Monoclinic Li3Co2AuO6 from first principles

This crystal was built from Li3Co2CuO6 (C2/m) by replacing Cu by Au.

How was it computed?
We optimised the atoms and lattice with plane-wave PBEsol in VASP, keeping the symmetry. We then ran LDA+U (GPAW; U = 3.3 eV on Co 3d, U = 5.0 eV on Cu 3d) on the result. For comparison we relaxed it with the machine-learned potential SevenNet-0.

Computing times, on virtual CPUs of a shared server
Method | k-points | One run
PBEsol (VASP) | 10×5×10 | 2.5 min on 8 CPUs
SevenNet-0 | n/a | under 1 s on 1 CPU
One run is the wall time to compute the 12-atom cell from scratch, at fixed geometry with those k-points, plus any analysis of its bands, orbitals and charges, which differs between methods.

The density of states is a broadened average over interpolated bands, and can be 20% or more from the value at the Fermi level itself. The orbitals' densities at the program's own Fermi level add up to more than the PBEsol density of states. Two such values in three are over 10% too low, and some by half. The properties listed below are for a state with no moment on Co.

Where are the atoms?
The crystal is monoclinic, C2/m (No. 12), with a = 14.487 Å, b = 2.814 Å, c = 5.546 Å, β = 98.7°. Its sites are Li 4i (0.8161, 0, 0.140), 2d (0, 1/2, 1/2); O 4i (0.6827, 0, 0.120), 4i (0.0494, 0, 0.283), 4i (0.3126, 0, 0.422); Co 4i (0.1789, 0, 0.342); Au 2b (0, 1/2, 0).

What does the calculation predict?
Property | Method and value
Formation energy (eV/atom) | PBEsol gives −1.276
Volume per atom (Å³) | PBEsol gives 9.31, SevenNet-0 gives 10.39
Bulk modulus (GPa) | SevenNet-0 gives 79
Density of states within 0.4 eV of E_F (states/eV per atom) | PBEsol gives 0.50, LDA+U gives 0.40

It has no band gap in PBEsol, and the states at the Fermi level are mainly Co d and O p.

What is known of its stability?
At 0 K, SevenNet-0 finds it unstable, with imaginary vibration at the zone centre (down to 183i cm⁻¹).